Computed properties of NaTlFe2Se4 (C2)

NaTlFe2Se4 was built from TlFeS2 (C2/m) by replacing 50% of the Tl by Na in an ordered pattern, then replacing S by Se.

Structure relaxed by PBEsol in our DFT code. Also run on that structure: the hybrid HSE06 (VASP). Relaxed separately: r2SCAN (our DFT code).

Computing times, on virtual CPUs of a shared AMD EPYC server
Method | k-points | One run
PBEsol (our DFT code) | 5×5×5 | 98 s on 1 CPU
r2SCAN (our DFT code) | 5×5×5 | 1.8 min on 1 CPU
mTASK (VASP) | 5×5×5 | not given
PBE0 (VASP) | 3×3×3 | not given
HSE06 (VASP) | 3×3×3 | not given
One run is the wall time to compute the 8-atom cell from scratch, at fixed geometry with those k-points, plus any analysis of its bands, orbitals and charges, which differs between methods. Semilocal runs correct the energies, forces and stresses of PBE0 (VASP) for a coarse k-mesh, and a single run's time leaves them out.

Spin-orbit coupling is left out of the properties listed below, though the crystal holds Tl. Bulk NaTlFe2Se4 was computed with one antiparallel order, which can lower its symmetry. At its relaxed geometry under PBEsol, the parallel order ends about 335 meV per magnetic atom higher, and no other order was tried.

The crystal is monoclinic (C2). Its primitive cell in fractional coordinates:
a, b, c = 6.554, 7.438, 6.554 Å; α, β, γ = 121.77°, 114.33°, 44.15°
Se 0.2035 0.1165 0.0809
Se 0.7906 0.8766 0.9116
Se 0.5356 0.3835 0.68
Se 0.4651 0.6234 0.3328
Fe 0.7435 0.25 0.0065
Fe 0.2488 0.75 0.0012
Na 0.1267 0.25 0.6233
Tl 0.8862 0.75 0.3638

At 0 K, PBEsol finds no imaginary vibration at the zone centre, though r2SCAN finds a vibration that is very soft or unstable.

Property | Method and value
Band gap (eV) | PBEsol gives 0.09, HSE06 gives 1.56, r2SCAN gives 1.11
Formation energy (eV/atom) | PBEsol gives −0.439, r2SCAN gives −0.624
Volume per atom (Å³) | PBEsol gives 23.61, r2SCAN gives 26.43
Bulk modulus (GPa) | PBEsol gives 27
Shear modulus (GPa) | PBEsol gives 7
Debye temperature from elasticity (K) | PBEsol gives 127

The hybrid HSE06 in our DFT code has no result, as it relaxes the parent to another structure. The hybrid PBE0 in our DFT code has no result, as it relaxes the parent to another structure.